Relaxed structures: Ga2B3P5

In Ga2B3P5, every Ga atom was replaced by Al or In. Each began in the structure of Ga2B3P5, and the atoms and the lattice relaxed within its symmetry.

Ga2B3P5 (Imm2), relaxed in r2SCAN (our DFT code):
{"group": "Imm2", "cell": {"a": 3.436, "b": 17.561, "c": 4.876}, "sites": [["B", "2b", 0, 0.5, 0.0088], ["B", "4d", 0, 0.0871, 0.005], ["Ga", "4d", 0, 0.305, 0.0022], ["P", "2a", 0, 0, 0.2711], ["P", "4d", 0, 0.185, 0.2023], ["P", "4d", 0, 0.4138, 0.2755]]}

Ga2B3P5 (Imm2), relaxed in PBEsol (VASP):
{"group": "Imm2", "cell": {"a": 3.413, "b": 17.519, "c": 4.852}, "sites": [["B", "2b", 0, 0.5, 0.9927], ["B", "4d", 0, 0.0865, 0.9955], ["Ga", "4d", 0, 0.305, 0.9957], ["P", "2a", 0, 0, 0.7281], ["P", "4d", 0, 0.1844, 0.7996], ["P", "4d", 0, 0.4144, 0.7238]]}

Al2B3P5 (Imm2), relaxed in r2SCAN (our DFT code):
{"group": "Imm2", "cell": {"a": 3.43, "b": 17.747, "c": 4.873}, "sites": [["Al", "4d", 0, 0.3043, 0.9956], ["B", "2b", 0, 0.5, 0.9914], ["B", "4d", 0, 0.0858, 0.9947], ["P", "2a", 0, 0, 0.7287], ["P", "4d", 0, 0.1838, 0.8], ["P", "4d", 0, 0.4144, 0.7246]]}

Al2B3P5 (Imm2), relaxed in PBEsol (VASP):
{"group": "Imm2", "cell": {"a": 3.403, "b": 17.756, "c": 4.839}, "sites": [["Al", "4d", 0, 0.196, 0.9919], ["B", "2a", 0, 0, 0.993], ["B", "4d", 0, 0.4151, 0.9953], ["P", "2b", 0, 0.5, 0.7279], ["P", "4d", 0, 0.0848, 0.7242], ["P", "4d", 0, 0.3173, 0.8031]]}

In2B3P5 (Imm2), relaxed in r2SCAN (our DFT code):
{"group": "Imm2", "cell": {"a": 3.481, "b": 18.664, "c": 4.977}, "sites": [["B", "2b", 0, 0.5, 0.0115], ["B", "4d", 0, 0.0809, 0.0082], ["In", "4d", 0, 0.3069, 0.0178], ["P", "2a", 0, 0, 0.278], ["P", "4d", 0, 0.1777, 0.171], ["P", "4d", 0, 0.4215, 0.2832]]}

In2B3P5 (Imm2), relaxed in PBEsol (VASP):
{"group": "Imm2", "cell": {"a": 3.396, "b": 18.846, "c": 4.91}, "sites": [["B", "2a", 0, 0, 0.0094], ["B", "4d", 0, 0.4202, 0.0088], ["In", "4d", 0, 0.1925, 0.0282], ["P", "2b", 0, 0.5, 0.2789], ["P", "4d", 0, 0.0768, 0.2828], ["P", "4d", 0, 0.3226, 0.161]]}

In2B3P5 (Imm2), held on the lattice of Ga2B3P5, relaxed in r2SCAN (our DFT code):
{"group": "Imm2", "cell": {"a": 3.437, "b": 17.559, "c": 4.876}, "sites": [["B", "2b", 0, 0.5, 0.0049], ["B", "4d", 0, 0.0799, 0.0033], ["In", "4d", 0, 0.3065, 0.0168], ["P", "2a", 0, 0, 0.2807], ["P", "4d", 0, 0.1769, 0.1753], ["P", "4d", 0, 0.4216, 0.2868]]}

In2B3P5 (Imm2), held on the lattice of Ga2B3P5, relaxed in PBEsol (VASP):
{"group": "Imm2", "cell": {"a": 3.414, "b": 17.521, "c": 4.851}, "sites": [["B", "2b", 0, 0.5, 0.0024], ["B", "4d", 0, 0.0791, 0.0022], ["In", "4d", 0, 0.3068, 0.02], ["P", "2a", 0, 0, 0.2826], ["P", "4d", 0, 0.1765, 0.1724], ["P", "4d", 0, 0.4225, 0.288]]}
